Relaxed structures: Cd2AsI

Hydrostatic pressure was applied to Cd2AsI. The atoms and the lattice relaxed at each pressure.

Cd2AsI (I-42d), relaxed in LDA (VASP):
{"group": "I-42d", "cell": {"a": 6.314, "c": 12.747}, "sites": [["As", "4a", 0, 0, 0], ["Cd", "8d", 0.1848, 0.75, 0.125], ["I", "4b", 0, 0, 0.5]]}

Cd2AsI (I-42d), relaxed in vdW-DF3-opt2 (Quantum ESPRESSO):
{"group": "I-42d", "cell": {"a": 6.479, "c": 13.014}, "sites": [["As", "4a", 0, 0, 0], ["Cd", "8d", 0.18, 0.75, 0.125], ["I", "4b", 0, 0, 0.5]]}

Cd2AsI (I-42d), relaxed in CAM-B3LYP (our DFT code):
{"group": "I-42d", "cell": {"a": 6.543, "c": 12.958}, "sites": [["As", "4a", 0, 0, 0], ["Cd", "8d", 0.1721, 0.75, 0.125], ["I", "4b", 0, 0, 0.5]]}

Cd2AsI (I-42d), relaxed in optB88-vdW (SIESTA):
{"group": "I-42d", "cell": {"a": 6.558, "c": 13.078}, "sites": [["As", "4a", 0, 0, 0], ["Cd", "8d", 0.1787, 0.75, 0.125], ["I", "4b", 0, 0, 0.5]]}

Cd2AsI (I-42d), at 1 GPa, relaxed in HSE06 (our DFT code):
{"group": "I-42d", "cell": {"a": 6.434, "c": 12.901}, "sites": [["As", "4a", 0, 0, 0], ["Cd", "8d", 0.1787, 0.75, 0.125], ["I", "4b", 0, 0, 0.5]]}

Cd2AsI (I-42d), at 1 GPa, relaxed in PBEsol (our DFT code):
{"group": "I-42d", "cell": {"a": 6.325, "c": 12.794}, "sites": [["As", "4a", 0, 0, 0], ["Cd", "8d", 0.1837, 0.75, 0.125], ["I", "4b", 0, 0, 0.5]]}

Cd2AsI (I-42d), at 1 GPa, relaxed in r2SCAN (our DFT code):
{"group": "I-42d", "cell": {"a": 6.403, "c": 12.903}, "sites": [["As", "4a", 0, 0, 0], ["Cd", "8d", 0.1788, 0.75, 0.125], ["I", "4b", 0, 0, 0.5]]}

Cd2AsI (I-42d), at 1 GPa, relaxed in LDA (VASP):
{"group": "I-42d", "cell": {"a": 6.254, "c": 12.677}, "sites": [["As", "4a", 0, 0, 0], ["Cd", "8d", 0.1868, 0.75, 0.125], ["I", "4b", 0, 0, 0.5]]}

Cd2AsI (I-42d), at 1 GPa, relaxed in vdW-DF3-opt2 (Quantum ESPRESSO):
{"group": "I-42d", "cell": {"a": 6.403, "c": 12.932}, "sites": [["As", "4a", 0, 0, 0], ["Cd", "8d", 0.1825, 0.75, 0.125], ["I", "4b", 0, 0, 0.5]]}

Cd2AsI (I-42d), at 1 GPa, relaxed in CAM-B3LYP (our DFT code):
{"group": "I-42d", "cell": {"a": 6.466, "c": 12.874}, "sites": [["As", "4a", 0, 0, 0], ["Cd", "8d", 0.1755, 0.75, 0.125], ["I", "4b", 0, 0, 0.5]]}

Cd2AsI (I-42d), at 1 GPa, relaxed in optB88-vdW (SIESTA):
{"group": "I-42d", "cell": {"a": 6.476, "c": 13.014}, "sites": [["As", "4a", 0, 0, 0], ["Cd", "8d", 0.1809, 0.75, 0.125], ["I", "4b", 0, 0, 0.5]]}

Cd2AsI (I-42d), at 2 GPa, relaxed in HSE06 (our DFT code):
{"group": "I-42d", "cell": {"a": 6.366, "c": 12.83}, "sites": [["As", "4a", 0, 0, 0], ["Cd", "8d", 0.1813, 0.75, 0.125], ["I", "4b", 0, 0, 0.5]]}

Cd2AsI (I-42d), at 2 GPa, relaxed in PBEsol (our DFT code):
{"group": "I-42d", "cell": {"a": 6.264, "c": 12.729}, "sites": [["As", "4a", 0, 0, 0], ["Cd", "8d", 0.1857, 0.75, 0.125], ["I", "4b", 0, 0, 0.5]]}

Cd2AsI (I-42d), at 2 GPa, relaxed in r2SCAN (our DFT code):
{"group": "I-42d", "cell": {"a": 6.338, "c": 12.839}, "sites": [["As", "4a", 0, 0, 0], ["Cd", "8d", 0.1811, 0.75, 0.125], ["I", "4b", 0, 0, 0.5]]}

Cd2AsI (I-42d), at 2 GPa, relaxed in LDA (VASP):
{"group": "I-42d", "cell": {"a": 6.2, "c": 12.618}, "sites": [["As", "4a", 0, 0, 0], ["Cd", "8d", 0.1884, 0.75, 0.125], ["I", "4b", 0, 0, 0.5]]}

Cd2AsI (I-42d), at 2 GPa, relaxed in vdW-DF3-opt2 (Quantum ESPRESSO):
{"group": "I-42d", "cell": {"a": 6.336, "c": 12.864}, "sites": [["As", "4a", 0, 0, 0], ["Cd", "8d", 0.1846, 0.75, 0.125], ["I", "4b", 0, 0, 0.5]]}

Cd2AsI (I-42d), at 2 GPa, relaxed in CAM-B3LYP (our DFT code):
{"group": "I-42d", "cell": {"a": 6.399, "c": 12.801}, "sites": [["As", "4a", 0, 0, 0], ["Cd", "8d", 0.1782, 0.75, 0.125], ["I", "4b", 0, 0, 0.5]]}

Cd2AsI (I-42d), at 2 GPa, relaxed in optB88-vdW (SIESTA):
{"group": "I-42d", "cell": {"a": 6.405, "c": 12.954}, "sites": [["As", "4a", 0, 0, 0], ["Cd", "8d", 0.1831, 0.75, 0.125], ["I", "4b", 0, 0, 0.5]]}

Cd2AsI (I-42d), at 3 GPa, relaxed in HSE06 (our DFT code):
{"group": "I-42d", "cell": {"a": 6.305, "c": 12.77}, "sites": [["As", "4a", 0, 0, 0], ["Cd", "8d", 0.1834, 0.75, 0.125], ["I", "4b", 0, 0, 0.5]]}

Cd2AsI (I-42d), at 3 GPa, relaxed in PBEsol (our DFT code):
{"group": "I-42d", "cell": {"a": 6.209, "c": 12.676}, "sites": [["As", "4a", 0, 0, 0], ["Cd", "8d", 0.1874, 0.75, 0.125], ["I", "4b", 0, 0, 0.5]]}

Cd2AsI (I-42d), at 3 GPa, relaxed in r2SCAN (our DFT code):
{"group": "I-42d", "cell": {"a": 6.279, "c": 12.785}, "sites": [["As", "4a", 0, 0, 0], ["Cd", "8d", 0.1829, 0.75, 0.125], ["I", "4b", 0, 0, 0.5]]}

Cd2AsI (I-42d), at 3 GPa, relaxed in LDA (VASP):
{"group": "I-42d", "cell": {"a": 6.152, "c": 12.569}, "sites": [["As", "4a", 0, 0, 0], ["Cd", "8d", 0.1898, 0.75, 0.125], ["I", "4b", 0, 0, 0.5]]}

Cd2AsI (I-42d), at 3 GPa, relaxed in vdW-DF3-opt2 (Quantum ESPRESSO):
{"group": "I-42d", "cell": {"a": 6.275, "c": 12.809}, "sites": [["As", "4a", 0, 0, 0], ["Cd", "8d", 0.1863, 0.75, 0.125], ["I", "4b", 0, 0, 0.5]]}

Cd2AsI (I-42d), at 3 GPa, relaxed in CAM-B3LYP (our DFT code):
{"group": "I-42d", "cell": {"a": 6.34, "c": 12.737}, "sites": [["As", "4a", 0, 0, 0], ["Cd", "8d", 0.1806, 0.75, 0.125], ["I", "4b", 0, 0, 0.5]]}

Cd2AsI (I-42d), at 3 GPa, relaxed in optB88-vdW (SIESTA):
{"group": "I-42d", "cell": {"a": 6.347, "c": 12.883}, "sites": [["As", "4a", 0, 0, 0], ["Cd", "8d", 0.1844, 0.75, 0.125], ["I", "4b", 0, 0, 0.5]]}
